CdSn3Zn2O6 (P4mm)

The starting structure is that of SnO (P4/nmm), with 1/3 of the Sn replaced by Zn and 1/6 of the Sn replaced by Cd in one ordered arrangement.

Structure relaxed by PBE+D3(BJ) in the program VASP. Also run on that structure: the hybrid HSE06@PBE (GPAW).

Computing times, on virtual CPUs of a shared server
Method | k-points | One run
PBE+D3(BJ) (VASP) | 8×8×3 | not given
HSE06@PBE (GPAW) | 4×4×2 | 6.1 min on 6 CPUs
One run is the wall time to compute the 12-atom cell from scratch, at fixed geometry with those k-points, plus any analysis of its bands, orbitals and charges, which differs between methods.

A machine-learned potential finds that this structure, once disturbed, distorts and gains at least 95 meV per atom.

Property | Method and value
Band gap (eV) | PBE+D3(BJ) gives 0.24, HSE06@PBE gives 1.45
Formation energy (eV/atom) | PBE+D3(BJ) gives −1.106
Volume per atom (Å³) | PBE+D3(BJ) gives 15.59

{"space_group": "P4mm (No. 99)", "abc_angstrom": [3.958, 3.958, 11.943], "angles": [90, 90, 90], "sites": [["O", "2c", 0, 0.5, 0.0457], ["O", "2c", 0, 0.5, 0.3249], ["O", "2c", 0, 0.5, 0.6586], ["Zn", "1a", 0, 0, 0.0867], ["Zn", "1a", 0, 0, 0.3539], ["Cd", "1b", 0.5, 0.5, 0.2427], ["Sn", "1b", 0.5, 0.5, 0.5598], ["Sn", "1a", 0, 0, 0.7495], ["Sn", "1b", 0.5, 0.5, 0.9489]]}

Zn has 4 O at 2.01 to 2.04 Å; Cd has 4 O at 2.21 Å; Sn has 4 O at 2.26 to 2.30 Å.